Relaxed structures: Cs2PdI2Br4

In Cs2PdI2Br4, a fraction x of the Cs atoms was replaced by Na. Every composition used one cell of 9 atoms with 2 of these sites, and the atoms and the lattice relaxed.

Cs2PdI2Br4 (I4/mmm), relaxed in LDA (our DFT code):
{"group": "I4/mmm", "cell": {"a": 8.142, "c": 8.679}, "sites": [["Br", "8h", 0.2109, 0.2109, 0], ["Cs", "4d", 0, 0.5, 0.25], ["I", "4e", 0, 0, 0.3329], ["Pd", "2a", 0, 0, 0]]}

Cs2PdI2Br4 (I4/mmm), relaxed in TPSS (VASP):
{"group": "I4/mmm", "cell": {"a": 8.703, "c": 9.077}, "sites": [["Br", "8h", 0.201, 0.201, 0], ["Cs", "4d", 0, 0.5, 0.25], ["I", "4e", 0, 0, 0.3413], ["Pd", "2a", 0, 0, 0]]}

Cs2PdI2Br4 (I4/mmm), relaxed in rev-vdW-DF2 (CP2K):
{"group": "I4/mmm", "cell": {"a": 8.443, "c": 9.014}, "sites": [["Br", "8h", 0.2094, 0.2094, 0], ["Cs", "4d", 0, 0.5, 0.25], ["I", "4e", 0, 0, 0.333], ["Pd", "2a", 0, 0, 0]]}

CsNaPdI2Br4 (I-4m2), unstable to distortion according to a learned potential, relaxed in LDA (our DFT code):
{"group": "I-4m2", "cell": {"a": 8.016, "c": 8.582}, "sites": [["Br", "8g", 0.2141, 0.2141, 0], ["Cs", "2d", 0, 0.5, 0.75], ["I", "4e", 0, 0, 0.3307], ["Na", "2c", 0, 0.5, 0.25], ["Pd", "2a", 0, 0, 0]]}

CsNaPdI2Br4 (I-4m2), unstable to distortion according to a learned potential, relaxed in PBEsol (VASP):
{"group": "I-4m2", "cell": {"a": 8.197, "c": 8.715}, "sites": [["Br", "8g", 0.2109, 0.2109, 0], ["Cs", "2d", 0, 0.5, 0.75], ["I", "4e", 0, 0, 0.3338], ["Na", "2c", 0, 0.5, 0.25], ["Pd", "2a", 0, 0, 0]]}

CsNaPdI2Br4 (I-4m2), unstable to distortion according to a learned potential, relaxed in TPSS (VASP):
{"group": "I-4m2", "cell": {"a": 8.457, "c": 8.917}, "sites": [["Br", "8g", 0.2068, 0.2068, 0], ["Cs", "2d", 0, 0.5, 0.75], ["I", "4e", 0, 0, 0.3375], ["Na", "2c", 0, 0.5, 0.25], ["Pd", "2a", 0, 0, 0]]}

CsNaPdI2Br4 (I-4m2), unstable to distortion according to a learned potential, relaxed in rev-vdW-DF2 (CP2K):
{"group": "I-4m2", "cell": {"a": 8.296, "c": 8.895}, "sites": [["Br", "8g", 0.213, 0.213, 0], ["Cs", "2d", 0, 0.5, 0.75], ["I", "4e", 0, 0, 0.3302], ["Na", "2c", 0, 0.5, 0.25], ["Pd", "2a", 0, 0, 0]]}

Na2PdI2Br4 (I4/mmm), unstable to distortion according to a learned potential, relaxed in LDA (our DFT code):
{"group": "I4/mmm", "cell": {"a": 7.851, "c": 8.466}, "sites": [["Br", "8h", 0.2186, 0.2186, 0], ["I", "4e", 0, 0, 0.3258], ["Na", "4d", 0, 0.5, 0.25], ["Pd", "2a", 0, 0, 0]]}

Na2PdI2Br4 (I4/mmm), unstable to distortion according to a learned potential, relaxed in PBEsol (VASP):
{"group": "I4/mmm", "cell": {"a": 8.015, "c": 8.573}, "sites": [["Br", "8h", 0.2155, 0.2155, 0], ["I", "4e", 0, 0, 0.3303], ["Na", "4d", 0, 0.5, 0.25], ["Pd", "2a", 0, 0, 0]]}
